Relaxed structures: TaRh3

A uniaxial stress strained TaRh3 along [110]. Positive strain is tensile. The atoms and the rest of the lattice relaxed, so that the only stress is the imposed one.

TaRh3 (Pm-3m), relaxed in PBEsol+SOC (our DFT code):
{"group": "Pm-3m", "cell": {"a": 3.846}, "sites": [["Rh", "3c", 0, 0.5, 0.5], ["Ta", "1a", 0, 0, 0]]}

TaRh3 (Pm-3m), -1.2% uniaxial strain along [110], relaxed in r2SCAN (our DFT code):
{"group": "Cmmm", "cell": {"a": 5.399, "b": 5.469, "c": 3.883}, "sites": [["Rh", "2b", 0, 0.5, 0], ["Rh", "4f", 0.25, 0.25, 0.5], ["Ta", "2a", 0, 0, 0]]}

TaRh3 (Pm-3m), -1.2% uniaxial strain along [110], relaxed in PBEsol (VASP):
{"group": "Cmmm", "cell": {"a": 5.374, "b": 5.445, "c": 3.865}, "sites": [["Rh", "2b", 0, 0.5, 0], ["Rh", "4f", 0.25, 0.25, 0.5], ["Ta", "2a", 0, 0, 0]]}

TaRh3 (Pm-3m), -1.2% uniaxial strain along [110], relaxed in r2SCAN+SOC (our DFT code):
{"group": "Cmmm", "cell": {"a": 5.398, "b": 5.469, "c": 3.883}, "sites": [["Rh", "2b", 0, 0.5, 0], ["Rh", "4f", 0.25, 0.25, 0.5], ["Ta", "2a", 0, 0, 0]]}

TaRh3 (Pm-3m), -1.2% uniaxial strain along [110], relaxed in HSE06 (our DFT code):
{"group": "Cmmm", "cell": {"a": 5.376, "b": 5.448, "c": 3.866}, "sites": [["Rh", "2b", 0, 0.5, 0], ["Rh", "4f", 0.25, 0.25, 0.5], ["Ta", "2a", 0, 0, 0]]}

TaRh3 (Pm-3m), -1.2% uniaxial strain along [110], relaxed in LDA (SIESTA):
{"group": "Cmmm", "cell": {"a": 5.345, "b": 5.415, "c": 3.845}, "sites": [["Rh", "2b", 0, 0.5, 0], ["Rh", "4f", 0.25, 0.25, 0.5], ["Ta", "2a", 0, 0, 0]]}

TaRh3 (Pm-3m), -2.4% uniaxial strain along [110], relaxed in r2SCAN (our DFT code):
{"group": "Cmmm", "cell": {"a": 5.333, "b": 5.474, "c": 3.902}, "sites": [["Rh", "2b", 0, 0.5, 0], ["Rh", "4f", 0.25, 0.25, 0.5], ["Ta", "2a", 0, 0, 0]]}

TaRh3 (Pm-3m), -2.4% uniaxial strain along [110], relaxed in PBEsol (VASP):
{"group": "Cmmm", "cell": {"a": 5.309, "b": 5.45, "c": 3.884}, "sites": [["Rh", "2b", 0, 0.5, 0], ["Rh", "4f", 0.25, 0.25, 0.5], ["Ta", "2a", 0, 0, 0]]}

TaRh3 (Pm-3m), -2.4% uniaxial strain along [110], relaxed in r2SCAN+SOC (our DFT code):
{"group": "Cmmm", "cell": {"a": 5.333, "b": 5.474, "c": 3.902}, "sites": [["Rh", "2b", 0, 0.5, 0], ["Rh", "4f", 0.25, 0.25, 0.5], ["Ta", "2a", 0, 0, 0]]}

TaRh3 (Pm-3m), -2.4% uniaxial strain along [110], relaxed in HSE06 (our DFT code):
{"group": "Cmmm", "cell": {"a": 5.311, "b": 5.454, "c": 3.885}, "sites": [["Rh", "2b", 0, 0.5, 0], ["Rh", "4f", 0.25, 0.25, 0.5], ["Ta", "2a", 0, 0, 0]]}

TaRh3 (Pm-3m), -2.4% uniaxial strain along [110], relaxed in LDA (SIESTA):
{"group": "Cmmm", "cell": {"a": 5.28, "b": 5.419, "c": 3.864}, "sites": [["Rh", "2b", 0, 0.5, 0], ["Rh", "4f", 0.25, 0.25, 0.5], ["Ta", "2a", 0, 0, 0]]}

TaRh3 (Pm-3m), -3.6% uniaxial strain along [110], relaxed in r2SCAN (our DFT code):
{"group": "Cmmm", "cell": {"a": 5.268, "b": 5.479, "c": 3.922}, "sites": [["Rh", "2b", 0, 0.5, 0], ["Rh", "4f", 0.25, 0.25, 0.5], ["Ta", "2a", 0, 0, 0]]}

TaRh3 (Pm-3m), -3.6% uniaxial strain along [110], relaxed in PBEsol (VASP):
{"group": "Cmmm", "cell": {"a": 5.244, "b": 5.454, "c": 3.904}, "sites": [["Rh", "2b", 0, 0.5, 0], ["Rh", "4f", 0.25, 0.25, 0.5], ["Ta", "2a", 0, 0, 0]]}

TaRh3 (Pm-3m), -3.6% uniaxial strain along [110], relaxed in PBEsol+SOC (our DFT code):
{"group": "Cmmm", "cell": {"a": 5.244, "b": 5.454, "c": 3.904}, "sites": [["Rh", "2b", 0, 0.5, 0], ["Rh", "4f", 0.25, 0.25, 0.5], ["Ta", "2a", 0, 0, 0]]}

TaRh3 (Pm-3m), -3.6% uniaxial strain along [110], relaxed in r2SCAN+SOC (our DFT code):
{"group": "Cmmm", "cell": {"a": 5.267, "b": 5.479, "c": 3.922}, "sites": [["Rh", "2b", 0, 0.5, 0], ["Rh", "4f", 0.25, 0.25, 0.5], ["Ta", "2a", 0, 0, 0]]}

TaRh3 (Pm-3m), -3.6% uniaxial strain along [110], relaxed in HSE06 (our DFT code):
{"group": "Cmmm", "cell": {"a": 5.246, "b": 5.461, "c": 3.903}, "sites": [["Rh", "2b", 0, 0.5, 0], ["Rh", "4f", 0.25, 0.25, 0.5], ["Ta", "2a", 0, 0, 0]]}

TaRh3 (Pm-3m), -3.6% uniaxial strain along [110], relaxed in LDA (SIESTA):
{"group": "Cmmm", "cell": {"a": 5.215, "b": 5.423, "c": 3.884}, "sites": [["Rh", "2b", 0, 0.5, 0], ["Rh", "4f", 0.25, 0.25, 0.5], ["Ta", "2a", 0, 0, 0]]}

TaRh3 (Pm-3m), -3.6% uniaxial strain along [110], other dimensions held, relaxed in r2SCAN (our DFT code):
{"group": "Cmmm", "cell": {"a": 5.268, "b": 5.464, "c": 3.864}, "sites": [["Rh", "2b", 0, 0.5, 0], ["Rh", "4f", 0.25, 0.25, 0.5], ["Ta", "2a", 0, 0, 0]]}

TaRh3 (Pm-3m), -3.6% uniaxial strain along [110], other dimensions held, relaxed in PBEsol (VASP):
{"group": "Cmmm", "cell": {"a": 5.244, "b": 5.439, "c": 3.846}, "sites": [["Rh", "2b", 0, 0.5, 0], ["Rh", "4f", 0.25, 0.25, 0.5], ["Ta", "2a", 0, 0, 0]]}

TaRh3 (Pm-3m), -3.6% uniaxial strain along [110], other dimensions held, relaxed in r2SCAN+SOC (our DFT code):
{"group": "Cmmm", "cell": {"a": 5.267, "b": 5.464, "c": 3.864}, "sites": [["Rh", "2b", 0, 0.5, 0], ["Rh", "4f", 0.25, 0.25, 0.5], ["Ta", "2a", 0, 0, 0]]}

TaRh3 (Pm-3m), -3.6% uniaxial strain along [110], other dimensions held, relaxed in HSE06 (our DFT code):
{"group": "Cmmm", "cell": {"a": 5.246, "b": 5.442, "c": 3.848}, "sites": [["Rh", "2b", 0, 0.5, 0], ["Rh", "4f", 0.25, 0.25, 0.5], ["Ta", "2a", 0, 0, 0]]}

TaRh3 (Pm-3m), -3.6% uniaxial strain along [110], other dimensions held, relaxed in LDA (SIESTA):
{"group": "Cmmm", "cell": {"a": 5.215, "b": 5.409, "c": 3.825}, "sites": [["Rh", "2b", 0, 0.5, 0], ["Rh", "4f", 0.25, 0.25, 0.5], ["Ta", "2a", 0, 0, 0]]}
